Relaxed structures: Sn2Pt3S5Se5

Hydrostatic pressure was applied to Sn2Pt3S5Se5. The atoms and the lattice relaxed at each pressure.

Sn2Pt3S5Se5 (P3m1), at 2 GPa, relaxed in r2SCAN+D3(BJ) (VASP):
{"group": "P3m1", "cell": {"a": 3.668, "c": 26.538}, "sites": [["Pt", "1a", 0, 0, 0.2049], ["Pt", "1a", 0, 0, 0.604], ["Pt", "1a", 0, 0, 0.7964], ["S", "1b", "1/3", "2/3", 0.0561], ["S", "1b", "1/3", "2/3", 0.249], ["S", "1b", "1/3", "2/3", 0.4536], ["S", "1b", "1/3", "2/3", 0.8409], ["S", "1c", "2/3", "1/3", 0.3443], ["Se", "1b", "1/3", "2/3", 0.6534], ["Se", "1c", "2/3", "1/3", 0.156], ["Se", "1c", "2/3", "1/3", 0.5541], ["Se", "1c", "2/3", "1/3", 0.7477], ["Se", "1c", "2/3", "1/3", 0.9404], ["Sn", "1a", 0, 0, 0.0008], ["Sn", "1a", 0, 0, 0.3985]]}

Sn2Pt3S5Se5 (P3m1), at 2 GPa, relaxed in rev-vdW-DF2 (VASP):
{"group": "P3m1", "cell": {"a": 3.716, "c": 25.597}, "sites": [["Pt", "1a", 0, 0, 0.2054], ["Pt", "1a", 0, 0, 0.6033], ["Pt", "1a", 0, 0, 0.7957], ["S", "1b", "1/3", "2/3", 0.06], ["S", "1b", "1/3", "2/3", 0.2508], ["S", "1b", "1/3", "2/3", 0.4565], ["S", "1b", "1/3", "2/3", 0.8417], ["S", "1c", "2/3", "1/3", 0.3417], ["Se", "1b", "1/3", "2/3", 0.6545], ["Se", "1c", "2/3", "1/3", 0.1548], ["Se", "1c", "2/3", "1/3", 0.5517], ["Se", "1c", "2/3", "1/3", 0.7454], ["Se", "1c", "2/3", "1/3", 0.9383], ["Sn", "1a", 0, 0, 0.0018], ["Sn", "1a", 0, 0, 0.3984]]}

Sn2Pt3S5Se5 (P3m1), at 4 GPa, relaxed in r2SCAN+D3(BJ) (VASP):
{"group": "P3m1", "cell": {"a": 3.662, "c": 25.615}, "sites": [["Pt", "1a", 0, 0, 0.2051], ["Pt", "1a", 0, 0, 0.6038], ["Pt", "1a", 0, 0, 0.7961], ["S", "1b", "1/3", "2/3", 0.0582], ["S", "1b", "1/3", "2/3", 0.2506], ["S", "1b", "1/3", "2/3", 0.4555], ["S", "1b", "1/3", "2/3", 0.8419], ["S", "1c", "2/3", "1/3", 0.3428], ["Se", "1b", "1/3", "2/3", 0.6548], ["Se", "1c", "2/3", "1/3", 0.1547], ["Se", "1c", "2/3", "1/3", 0.5524], ["Se", "1c", "2/3", "1/3", 0.7458], ["Se", "1c", "2/3", "1/3", 0.9388], ["Sn", "1a", 0, 0, 0.0011], ["Sn", "1a", 0, 0, 0.3986]]}

Sn2Pt3S5Se5 (P3m1), at 4 GPa, relaxed in rev-vdW-DF2 (VASP):
{"group": "P3m1", "cell": {"a": 3.709, "c": 24.816}, "sites": [["Pt", "1a", 0, 0, 0.2054], ["Pt", "1a", 0, 0, 0.6027], ["Pt", "1a", 0, 0, 0.7964], ["S", "1b", "1/3", "2/3", 0.0619], ["S", "1b", "1/3", "2/3", 0.252], ["S", "1b", "1/3", "2/3", 0.4577], ["S", "1b", "1/3", "2/3", 0.8435], ["S", "1c", "2/3", "1/3", 0.34], ["Se", "1b", "1/3", "2/3", 0.6552], ["Se", "1c", "2/3", "1/3", 0.1535], ["Se", "1c", "2/3", "1/3", 0.5497], ["Se", "1c", "2/3", "1/3", 0.7446], ["Se", "1c", "2/3", "1/3", 0.9371], ["Sn", "1a", 0, 0, 0.0022], ["Sn", "1a", 0, 0, 0.3981]]}

Sn2Pt3S5Se5 (P3m1), at 8 GPa, relaxed in r2SCAN+D3(BJ) (VASP):
{"group": "P3m1", "cell": {"a": 3.649, "c": 24.388}, "sites": [["Pt", "1a", 0, 0, 0.2056], ["Pt", "1a", 0, 0, 0.6029], ["Pt", "1a", 0, 0, 0.7964], ["S", "1b", "1/3", "2/3", 0.061], ["S", "1b", "1/3", "2/3", 0.2528], ["S", "1b", "1/3", "2/3", 0.4575], ["S", "1b", "1/3", "2/3", 0.8441], ["S", "1c", "2/3", "1/3", 0.3404], ["Se", "1b", "1/3", "2/3", 0.656], ["Se", "1c", "2/3", "1/3", 0.153], ["Se", "1c", "2/3", "1/3", 0.5495], ["Se", "1c", "2/3", "1/3", 0.744], ["Se", "1c", "2/3", "1/3", 0.9369], ["Sn", "1a", 0, 0, 0.0016], ["Sn", "1a", 0, 0, 0.3983]]}

Sn2Pt3S5Se5 (P3m1), at 8 GPa, relaxed in rev-vdW-DF2 (VASP):
{"group": "P3m1", "cell": {"a": 3.693, "c": 23.81}, "sites": [["Pt", "1a", 0, 0, 0.2059], ["Pt", "1a", 0, 0, 0.6016], ["Pt", "1a", 0, 0, 0.7974], ["S", "1b", "1/3", "2/3", 0.0641], ["S", "1b", "1/3", "2/3", 0.2539], ["S", "1b", "1/3", "2/3", 0.4591], ["S", "1b", "1/3", "2/3", 0.8459], ["S", "1c", "2/3", "1/3", 0.3379], ["Se", "1b", "1/3", "2/3", 0.6561], ["Se", "1c", "2/3", "1/3", 0.152], ["Se", "1c", "2/3", "1/3", 0.5469], ["Se", "1c", "2/3", "1/3", 0.7437], ["Se", "1c", "2/3", "1/3", 0.9355], ["Sn", "1a", 0, 0, 0.0025], ["Sn", "1a", 0, 0, 0.3976]]}
